Orthorhombic MgCu3 from first principles

MgCu3 was derived from MgAg3 (Pmmn) by replacing Ag by Cu.

r2SCAN: meta-GGA DFT (VASP), gave the structure
PBEsol: plane-wave DFT (VASP), relaxed for itself
PET-MAD-S 1.6: machine-learned potential, relaxed for itself

Computing times, on virtual CPUs of a shared Intel Xeon server
Method | k-points | One run
r2SCAN (VASP) | 8×6×7 | 3.4 min on 4 CPUs
PBEsol (VASP) | 8×6×7 | 2.8 min on 1 CPU
LAK (VASP) | 8×6×7 | 7.4 min on 2 CPUs
TM (VASP) | 8×6×7 | 5.7 min on 2 CPUs
PET-MAD-S 1.6 | n/a | under 1 s on 1 CPU
One run is the wall time to compute the 8-atom cell from scratch, at fixed geometry with those k-points, plus any analysis of its bands, orbitals and charges, which differs between methods.

Optical values are for the mean permittivity over polarisations, from direct transitions, broadened by 0.1 eV or more, and lack excitons, local fields and phonons. They have a k-mesh of their own (12×10×10), which can leave them a few per cent off. Free electrons have Gaussian fillings of 0.2 eV here, and an assumed damping of 0.1 eV. In tests on known metals, the reflectance of orange or red light was typically 5 points off, but up to 30 in coloured ones such as copper and gold. A good reflector's index mostly follows from the damping, and can be several times off. In tests on known crystals, the index and extinction at 193 nm were typically 0.1 off, and at times 0.6. The density of states is a broadened average over interpolated bands, and can be 20% or more from the value at the Fermi level itself. A review of the runs doubts the formation energy from LAK (VASP), as the result may owe much to the strain of another method's geometry.

The crystal is orthorhombic (Pmmn). Its primitive cell in POSCAR format:
MgCu3
1.0
4.2864 0 0
0 5.2541 0
0 0 4.611
Mg Cu
2 6
Direct
0.5 0.5 0.1541
0 0 0.8459
0.5 0 0.1929
0 0.5 0.8071
0.5 0.7493 0.6586
0 0.7507 0.3414
0.5 0.2507 0.6586
0 0.2493 0.3414

Property | Method and value
Formation energy (eV/atom) | r2SCAN gives −0.044, PBEsol gives −0.048, PET-MAD-S 1.6 gives −0.045
Volume per atom (Å³) | r2SCAN gives 12.98, PBEsol gives 12.89, PET-MAD-S 1.6 gives 13.03
Reflectance at 589 nm (%) | r2SCAN gives 82.3, PBEsol gives 81.9
Refractive index at 589 nm | r2SCAN gives 0.94, PBEsol gives 0.89
Extinction coefficient at 193 nm | r2SCAN gives 1.53, PBEsol gives 1.51
Bulk modulus (GPa) | PET-MAD-S 1.6 gives 93
Density of states at E_F (states/eV per atom) | r2SCAN gives 0.27, PBEsol gives 0.28
Highest phonon at Γ (cm⁻¹) | PBEsol gives 306, PET-MAD-S 1.6 gives 305

It has no band gap in r2SCAN, and the states at the Fermi level are mainly Cu d and Cu p. With 10×8×10 k-points in place of 8×6×7, r2SCAN gives a refractive index at 589 nm of 0.78. The force field EAM disagrees on the volume per atom, giving 14.92 Å³.

At 0 K, PBEsol finds no imaginary vibration at the zone centre.